Relaxed structures: GaAlP2

Films of GaAlP2 with (11-20) faces were cut to different thicknesses. Each has the bulk's composition, and bare surfaces. The in-plane lattice was held at the bulk's, and all atoms relaxed.

GaAlP2 (P3m1), relaxed in r2SCAN (VASP):
{"group": "P3m1", "cell": {"a": 3.851, "c": 12.685}, "sites": [["Al", "1b", "1/3", "2/3", 0.4998], ["Al", "1c", "2/3", "1/3", 0.7501], ["Ga", "1b", "1/3", "2/3", 0.0007], ["Ga", "1c", "2/3", "1/3", 0.2502], ["P", "1b", "1/3", "2/3", 0.1874], ["P", "1b", "1/3", "2/3", 0.6871], ["P", "1c", "2/3", "1/3", 0.4372], ["P", "1c", "2/3", "1/3", 0.9374]]}

The (11-20) surface of GaAlP2 (P3m1), 3.8 Å film, relaxed in r2SCAN (VASP):
16
Lattice="12.6843 0 0 0 6.67 0 0 0 14.9234" pbc="T T F"
P 4.084 1.097 6.333
P 7.247 5.601 6.339
P 10.422 1.029 6.353
P 0.917 5.611 6.352
Al 6.221 0.818 7.142
Ga 12.569 0.83 7.148
Ga 9.388 5.808 7.143
Al 3.061 5.885 7.153
Ga 9.388 2.473 7.78
Al 3.061 2.55 7.771
Al 6.221 4.153 7.782
Ga 12.569 4.165 7.776
P 0.917 2.276 8.571
P 7.247 2.266 8.584
P 4.084 4.432 8.59
P 10.422 4.364 8.57

The (11-20) surface of GaAlP2 (P3m1), 3.8 Å film, relaxed in PBEsol (VASP):
16
Lattice="12.6604 0 0 0 6.6622 0 0 0 14.9234" pbc="T T F"
P 10.401 1.017 6.34
P 4.078 1.102 6.298
P 0.915 5.608 6.335
P 7.235 5.597 6.308
Ga 9.368 5.79 7.149
Al 6.207 0.816 7.157
Ga 12.545 0.83 7.156
Al 3.057 5.888 7.169
Ga 9.368 2.459 7.774
Al 3.057 2.557 7.754
Al 6.207 4.147 7.766
Ga 12.545 4.161 7.767
P 0.915 2.277 8.589
P 7.235 2.266 8.616
P 10.401 4.348 8.583
P 4.078 4.433 8.626

The (11-20) surface of GaAlP2 (P3m1), 5.8 Å film, relaxed in r2SCAN (VASP):
24
Lattice="12.6843 0 0 0 6.67 0 0 0 16.8468" pbc="T T F"
P 4.002 1.237 6.332
P 10.345 1.226 6.332
P 0.829 5.436 6.328
P 7.176 5.442 6.336
Al 6.194 0.787 6.843
Ga 12.541 0.782 6.846
Al 3.028 5.894 6.844
Ga 9.367 5.878 6.846
P 0.888 2.226 8.423
Al 3.309 2.162 8.423
P 7.212 2.225 8.423
Ga 9.631 2.151 8.423
P 10.392 4.434 8.423
Ga 0.123 4.507 8.423
P 4.05 4.455 8.423
Al 6.473 4.517 8.423
Al 6.194 0.787 10.003
Ga 12.541 0.782 10.001
Al 3.028 5.894 10.003
Ga 9.367 5.878 10.001
P 4.002 1.237 10.515
P 10.345 1.226 10.515
P 0.829 5.436 10.519
P 7.176 5.442 10.511

The (11-20) surface of GaAlP2 (P3m1), 5.8 Å film, relaxed in PBEsol (VASP):
24
Lattice="12.6604 0 0 0 6.6622 0 0 0 16.8468" pbc="T T F"
P 10.323 1.235 6.323
P 3.987 1.253 6.308
P 0.817 5.415 6.316
P 7.163 5.423 6.315
Al 6.175 0.773 6.862
Ga 12.513 0.769 6.861
Al 3.013 5.902 6.862
Ga 9.346 5.882 6.861
Al 3.318 2.145 8.423
Ga 9.624 2.138 8.423
P 0.892 2.223 8.423
P 7.209 2.229 8.423
P 4.053 4.446 8.423
P 10.378 4.426 8.423
Ga 0.133 4.509 8.423
Al 6.477 4.529 8.423
Al 6.175 0.773 9.985
Ga 12.513 0.769 9.985
Al 3.013 5.902 9.984
Ga 9.346 5.882 9.986
P 10.323 1.235 10.523
P 3.987 1.253 10.539
P 0.817 5.415 10.531
P 7.163 5.423 10.531

The (11-20) surface of GaAlP2 (P3m1), 7.7 Å film, relaxed in r2SCAN (VASP):
32
Lattice="12.6843 0 0 0 6.67 0 0 0 18.7701" pbc="T T F"
P 3.989 1.206 6.316
P 10.337 1.192 6.34
P 0.818 5.467 6.332
P 7.168 5.474 6.328
Al 6.155 0.771 6.936
Ga 12.512 0.775 6.939
Al 2.991 5.911 6.943
Ga 9.336 5.885 6.94
Al 3.264 2.2 8.316
Ga 9.588 2.193 8.335
Ga 0.078 4.469 8.334
Al 6.429 4.476 8.322
P 0.868 2.227 8.436
P 7.194 2.224 8.438
P 10.372 4.436 8.439
P 4.033 4.453 8.44
P 4.033 1.118 10.331
P 10.372 1.101 10.331
P 0.868 5.562 10.334
P 7.194 5.559 10.332
Ga 0.078 1.134 10.437
Al 6.429 1.141 10.448
Ga 9.588 5.528 10.435
Al 3.264 5.535 10.454
Al 2.991 2.576 11.827
Ga 9.336 2.55 11.83
Al 6.155 4.106 11.834
Ga 12.512 4.11 11.831
P 0.818 2.132 12.439
P 7.168 2.139 12.442
P 10.337 4.527 12.43
P 3.989 4.541 12.454

The (11-20) surface of GaAlP2 (P3m1), 7.7 Å film, relaxed in PBEsol (VASP):
32
Lattice="12.6604 0 0 0 6.6622 0 0 0 18.7701" pbc="T T F"
P 3.975 1.218 6.291
P 10.315 1.197 6.338
P 0.808 5.451 6.326
P 7.152 5.459 6.303
Al 6.13 0.751 6.97
Ga 12.481 0.761 6.967
Al 2.973 5.926 6.981
Ga 9.31 5.887 6.957
Al 3.268 2.192 8.312
Ga 9.577 2.183 8.342
Ga 0.081 4.468 8.338
Al 6.431 4.48 8.317
P 0.869 2.227 8.442
P 7.191 2.226 8.446
P 4.036 4.445 8.449
P 10.354 4.426 8.44
P 4.036 1.114 10.321
P 10.354 1.095 10.33
P 0.869 5.558 10.328
P 7.191 5.557 10.324
Ga 0.081 1.137 10.432
Ga 9.577 5.514 10.428
Al 6.431 1.149 10.453
Al 3.268 5.523 10.458
Al 2.973 2.595 11.789
Ga 9.31 2.556 11.814
Al 6.13 4.082 11.8
Ga 12.481 4.092 11.804
P 0.808 2.12 12.445
P 10.315 4.528 12.432
P 7.152 2.128 12.467
P 3.975 4.549 12.479

The (11-20) surface of GaAlP2 (P3m1), 9.6 Å film, relaxed in r2SCAN (VASP):
40
Lattice="12.6843 0 0 0 6.67 0 0 0 20.6935" pbc="T T F"
P 3.972 1.214 6.329
P 10.321 1.203 6.347
P 0.8 5.458 6.34
P 7.15 5.466 6.336
Al 6.141 0.769 6.917
Ga 12.494 0.768 6.926
Al 2.975 5.912 6.922
Ga 9.319 5.892 6.92
Al 3.25 2.194 8.345
Al 6.421 4.481 8.347
P 0.857 2.236 8.41
P 7.191 2.235 8.402
Ga 9.582 2.189 8.359
P 4.027 4.44 8.4
P 10.362 4.43 8.412
Ga 0.065 4.475 8.359
Ga 0.052 1.113 10.347
P 4.012 1.131 10.347
Al 6.401 1.122 10.347
P 10.353 1.125 10.347
P 0.845 5.54 10.347
P 7.177 5.543 10.347
Al 3.235 5.551 10.347
Ga 9.562 5.555 10.347
P 0.857 2.236 12.283
Al 3.25 2.194 12.348
P 7.191 2.235 12.291
Ga 9.582 2.189 12.334
P 4.027 4.44 12.294
P 10.362 4.43 12.281
Ga 0.065 4.475 12.335
Al 6.421 4.481 12.347
Al 6.141 0.769 13.777
Ga 12.494 0.768 13.767
Al 2.975 5.912 13.772
Ga 9.319 5.892 13.773
P 10.321 1.203 14.347
P 3.972 1.214 14.365
P 0.8 5.458 14.354
P 7.15 5.466 14.358

The (11-20) surface of GaAlP2 (P3m1), 9.6 Å film, relaxed in PBEsol (VASP):
40
Lattice="12.6604 0 0 0 6.6622 0 0 0 20.6935" pbc="T T F"
P 3.954 1.227 6.308
P 10.297 1.209 6.348
P 0.783 5.441 6.337
P 7.138 5.448 6.32
Al 6.114 0.748 6.948
Ga 9.294 5.896 6.948
Ga 12.461 0.756 6.955
Al 2.952 5.926 6.956
Al 3.251 2.185 8.345
Al 6.42 4.484 8.348
P 0.857 2.238 8.414
P 7.186 2.236 8.403
Ga 9.569 2.179 8.369
P 4.028 4.431 8.399
P 10.345 4.419 8.417
Ga 0.067 4.476 8.368
Ga 0.061 1.114 10.347
P 4.009 1.127 10.347
Al 6.397 1.125 10.347
P 10.342 1.12 10.347
P 0.846 5.537 10.347
Al 3.238 5.538 10.347
P 7.175 5.541 10.347
Ga 9.554 5.546 10.347
P 0.857 2.238 12.279
Al 3.251 2.185 12.349
P 7.186 2.236 12.291
Ga 9.569 2.179 12.324
P 4.028 4.431 12.294
P 10.345 4.419 12.276
Ga 0.067 4.476 12.326
Al 6.42 4.484 12.346
Al 6.114 0.748 13.745
Ga 12.461 0.756 13.739
Al 2.952 5.926 13.738
Ga 9.294 5.896 13.746
P 10.297 1.209 14.345
P 3.954 1.227 14.386
P 0.783 5.441 14.357
P 7.138 5.448 14.374
